Relaxed structures: Hf4Co7Ge6

The amount of Ni in Hf4Co7Ge6 was varied, by putting it in place of one Co atom (6-fold site) in cells of 34 and 17 atoms. In each cell the atoms and the lattice relaxed.

Hf4Co7Ge6 (Im-3m), relaxed in HISS:
{"group": "Im-3m", "cell": {"a": 7.72}, "sites": [["Co", "2a", 0, 0, 0], ["Co", "12d", 0, 0.25, 0.5], ["Ge", "12e", 0, 0, 0.3202], ["Hf", "8c", 0.25, 0.25, 0.25]]}

Ni substituting for Co (6-fold site) in Hf4Co7Ge6 (Im-3m), 7.14% Ni, relaxed in r2SCAN:
{"group": "Pm-3m", "cell": {"a": 7.791}, "sites": [["Co", "1b", 0.5, 0.5, 0.5], ["Co", "12h", 0, 0.2495, 0.5], ["Ge", "6e", 0, 0, 0.3209], ["Ge", "6f", 0.1806, 0.5, 0.5], ["Hf", "8g", 0.2506, 0.2506, 0.2506], ["Ni", "1a", 0, 0, 0]]}

Ni substituting for Co (6-fold site) in Hf4Co7Ge6 (Im-3m), 7.14% Ni, relaxed in PBEsol:
{"group": "Pm-3m", "cell": {"a": 7.758}, "sites": [["Co", "1b", 0.5, 0.5, 0.5], ["Co", "12h", 0, 0.2497, 0.5], ["Ge", "6e", 0, 0, 0.32], ["Ge", "6f", 0.1817, 0.5, 0.5], ["Hf", "8g", 0.2506, 0.2506, 0.2506], ["Ni", "1a", 0, 0, 0]]}

Ni substituting for Co (6-fold site) in Hf4Co7Ge6 (Im-3m), 7.14% Ni, relaxed in r2SCAN+SOC:
{"group": "Pm-3m", "cell": {"a": 7.788}, "sites": [["Co", "1b", 0.5, 0.5, 0.5], ["Co", "12h", 0, 0.2495, 0.5], ["Ge", "6e", 0, 0, 0.3208], ["Ge", "6f", 0.1807, 0.5, 0.5], ["Hf", "8g", 0.2507, 0.2507, 0.2507], ["Ni", "1a", 0, 0, 0]]}

Ni substituting for Co (6-fold site) in Hf4Co7Ge6 (Im-3m), 7.14% Ni, relaxed in HSE06:
{"group": "Pm-3m", "cell": {"a": 7.776}, "sites": [["Co", "1b", 0.5, 0.5, 0.5], ["Co", "12h", 0, 0.2481, 0.5], ["Ge", "6e", 0, 0, 0.3216], ["Ge", "6f", 0.1792, 0.5, 0.5], ["Hf", "8g", 0.2506, 0.2506, 0.2506], ["Ni", "1a", 0, 0, 0]]}

Ni substituting for Co (6-fold site) in Hf4Co7Ge6 (Im-3m), 14.3% Ni, relaxed in r2SCAN:
{"group": "Im-3m", "cell": {"a": 7.802}, "sites": [["Co", "12d", 0, 0.25, 0.5], ["Ge", "12e", 0, 0, 0.3216], ["Hf", "8c", 0.25, 0.25, 0.25], ["Ni", "2a", 0, 0, 0]]}

Ni substituting for Co (6-fold site) in Hf4Co7Ge6 (Im-3m), 14.3% Ni, relaxed in PBEsol:
{"group": "Im-3m", "cell": {"a": 7.769}, "sites": [["Co", "12d", 0, 0.25, 0.5], ["Ge", "12e", 0, 0, 0.3206], ["Hf", "8c", 0.25, 0.25, 0.25], ["Ni", "2a", 0, 0, 0]]}

Ni substituting for Co (6-fold site) in Hf4Co7Ge6 (Im-3m), 14.3% Ni, relaxed in r2SCAN+SOC:
{"group": "Im-3m", "cell": {"a": 7.8}, "sites": [["Co", "12d", 0, 0.25, 0.5], ["Ge", "12e", 0, 0, 0.3215], ["Hf", "8c", 0.25, 0.25, 0.25], ["Ni", "2a", 0, 0, 0]]}

Ni substituting for Co (6-fold site) in Hf4Co7Ge6 (Im-3m), 14.3% Ni, relaxed in HSE06:
{"group": "Im-3m", "cell": {"a": 7.789}, "sites": [["Co", "12d", 0, 0.25, 0.5], ["Ge", "12e", 0, 0, 0.3228], ["Hf", "8c", 0.25, 0.25, 0.25], ["Ni", "2a", 0, 0, 0]]}

Ni substituting for Co (6-fold site) in Hf4Co7Ge6 (Im-3m), 14.3% Ni, relaxed in HISS:
{"group": "Im-3m", "cell": {"a": 7.747}, "sites": [["Co", "12d", 0, 0.25, 0.5], ["Ge", "12e", 0, 0, 0.3238], ["Hf", "8c", 0.25, 0.25, 0.25], ["Ni", "2a", 0, 0, 0]]}
